Relaxed structures: TaMo3S7Te

One point defect at a time was put into TaMo3S7Te: S vacancy (site 1 of 7); Mo vacancy (site 1 of 3); Ta interstitial. The perfect cell has 36 atoms. Its lattice was held, and the atoms relaxed.

A neutral S vacancy (site 1 of 7) in TaMo3S7Te (P3m1), 36-atom cell, relaxed in r2SCAN+rVV10:
{"group": "P31m", "cell": {"a": 5.64, "c": 25.054}, "sites": [["Mo", "1a", 0, 0, 0.388], ["Mo", "1a", 0, 0, 0.8718], ["Mo", "2b", "1/3", "2/3", 0.3876], ["Mo", "2b", "1/3", "2/3", 0.872], ["Mo", "3c", 0, 0.6667, 0.6281], ["S", "1a", 0, 0, 0.0726], ["S", "1a", 0, 0, 0.5671], ["S", "1a", 0, 0, 0.6891], ["S", "2b", "1/3", "2/3", 0.0503], ["S", "2b", "1/3", "2/3", 0.1814], ["S", "2b", "1/3", "2/3", 0.5671], ["S", "2b", "1/3", "2/3", 0.6891], ["S", "3c", 0, 0.6662, 0.4472], ["S", "3c", 0, 0.6665, 0.8109], ["S", "3c", 0, 0.6672, 0.9329], ["Ta", "3c", 0, 0.6309, 0.1153], ["Te", "3c", 0, 0.6677, 0.3105]]}

A neutral S vacancy (site 1 of 7) in TaMo3S7Te (P3m1), 36-atom cell, relaxed in rVV10:
{"group": "P31m", "cell": {"a": 5.717, "c": 25.084}, "sites": [["Mo", "1a", 0, 0, 0.1284], ["Mo", "1a", 0, 0, 0.6116], ["Mo", "2b", "1/3", "2/3", 0.1282], ["Mo", "2b", "1/3", "2/3", 0.6121], ["Mo", "3c", 0, 0.6667, 0.3718], ["S", "1a", 0, 0, 0.31], ["S", "1a", 0, 0, 0.4335], ["S", "1a", 0, 0, 0.927], ["S", "2b", "1/3", "2/3", 0.31], ["S", "2b", "1/3", "2/3", 0.4335], ["S", "2b", "1/3", "2/3", 0.8178], ["S", "2b", "1/3", "2/3", 0.9507], ["S", "3c", 0, 0.6661, 0.5518], ["S", "3c", 0, 0.6665, 0.19], ["S", "3c", 0, 0.6672, 0.0665], ["Ta", "3c", 0, 0.6298, 0.8847], ["Te", "3c", 0, 0.6678, 0.6906]]}

A neutral Mo vacancy (site 1 of 3) in TaMo3S7Te (P3m1), 36-atom cell, relaxed in r2SCAN+rVV10:
{"group": "P31m", "cell": {"a": 5.64, "c": 25.054}, "sites": [["Mo", "1a", 0, 0, 0.8717], ["Mo", "2b", "1/3", "2/3", 0.3947], ["Mo", "2b", "1/3", "2/3", 0.8717], ["Mo", "3c", 0, 0.6665, 0.6274], ["S", "1a", 0, 0, 0.0546], ["S", "1a", 0, 0, 0.1802], ["S", "1a", 0, 0, 0.5665], ["S", "1a", 0, 0, 0.6885], ["S", "2b", "1/3", "2/3", 0.0543], ["S", "2b", "1/3", "2/3", 0.1798], ["S", "2b", "1/3", "2/3", 0.5663], ["S", "2b", "1/3", "2/3", 0.6885], ["S", "3c", 0, 0.6649, 0.4473], ["S", "3c", 0, 0.6667, 0.8107], ["S", "3c", 0, 0.6667, 0.9328], ["Ta", "3c", 0, 0.6664, 0.117], ["Te", "3c", 0, 0.6676, 0.3112]]}

A neutral Mo vacancy (site 1 of 3) in TaMo3S7Te (P3m1), 36-atom cell, relaxed in rVV10:
{"group": "P31m", "cell": {"a": 5.717, "c": 25.084}, "sites": [["Mo", "1a", 0, 0, 0.1285], ["Mo", "2b", "1/3", "2/3", 0.1285], ["Mo", "2b", "1/3", "2/3", 0.6046], ["Mo", "3c", 0, 0.6665, 0.372], ["S", "1a", 0, 0, 0.3102], ["S", "1a", 0, 0, 0.4336], ["S", "1a", 0, 0, 0.8196], ["S", "1a", 0, 0, 0.9468], ["S", "2b", "1/3", "2/3", 0.3102], ["S", "2b", "1/3", "2/3", 0.4337], ["S", "2b", "1/3", "2/3", 0.8201], ["S", "2b", "1/3", "2/3", 0.9471], ["S", "3c", 0, 0.6665, 0.5517], ["S", "3c", 0, 0.6667, 0.1901], ["S", "3c", 0, 0.6667, 0.0667], ["Ta", "3c", 0, 0.6664, 0.8836], ["Te", "3c", 0, 0.6668, 0.6896]]}

A neutral Ta interstitial in TaMo3S7Te (P3m1), 36-atom cell, relaxed in r2SCAN+rVV10:
{"group": "P31m", "cell": {"a": 5.64, "c": 25.054}, "sites": [["Mo", "3c", 0, 0.3333, 0.6306], ["Mo", "3c", 0, 0.6647, 0.3904], ["Mo", "3c", 0, 0.6666, 0.8721], ["S", "3c", 0, 0.3307, 0.45], ["S", "3c", 0, 0.3333, 0.9331], ["S", "3c", 0, 0.3333, 0.8111], ["S", "3c", 0, 0.6408, 0.1796], ["S", "3c", 0, 0.6651, 0.0521], ["S", "3c", 0, 0.6666, 0.5696], ["S", "3c", 0, 0.6667, 0.6916], ["Ta", "1a", 0, 0, 0.223], ["Ta", "3c", 0, 0.3257, 0.1154], ["Te", "3c", 0, 0.3267, 0.3117]]}

A neutral Ta interstitial in TaMo3S7Te (P3m1), 36-atom cell, relaxed in rVV10:
{"group": "P31m", "cell": {"a": 5.717, "c": 25.084}, "sites": [["Mo", "3c", 0, 0.3333, 0.3688], ["Mo", "3c", 0, 0.6649, 0.6077], ["Mo", "3c", 0, 0.6666, 0.1284], ["S", "3c", 0, 0.331, 0.5475], ["S", "3c", 0, 0.3333, 0.0668], ["S", "3c", 0, 0.3333, 0.1901], ["S", "3c", 0, 0.6394, 0.821], ["S", "3c", 0, 0.6651, 0.9501], ["S", "3c", 0, 0.6666, 0.4305], ["S", "3c", 0, 0.6666, 0.3072], ["Ta", "1a", 0, 0, 0.778], ["Ta", "3c", 0, 0.3253, 0.8861], ["Te", "3c", 0, 0.3278, 0.6879]]}
